Relaxed structures: SnGe

In SnGe, a fraction x of the Ge atoms was replaced by Si. Every composition used one cell of 8 atoms with 4 of these sites, and the atoms and the lattice relaxed.

Sn4SiGe3 (Cm), relaxed in PBE (VASP):
{"group": "Cm", "cell": {"a": 16.126, "b": 4.364, "c": 7.543, "beta": 117.79}, "sites": [["Ge", "2a", 0.0873, 0.5, 0.9384], ["Ge", "2a", 0.1609, 0.5, 0.3159], ["Ge", "2a", 0.3405, 0, 0.9911], ["Si", "2a", 0.41, 0, 0.7619], ["Sn", "2a", 0.0981, 0, 0.4142], ["Sn", "2a", 0.1512, 0, 0.8282], ["Sn", "2a", 0.3502, 0.5, 0.5321], ["Sn", "2a", 0.4017, 0.5, 0.2182]]}

SnSi (Imm2), relaxed in PBE (VASP):
{"group": "Imm2", "cell": {"a": 4.288, "b": 13.998, "c": 7.387}, "sites": [["Si", "4d", 0, 0.3411, 0.6499], ["Si", "4d", 0, 0.4117, 0.3551], ["Sn", "4d", 0, 0.0994, 0.313], ["Sn", "4d", 0, 0.1527, 0.682]]}
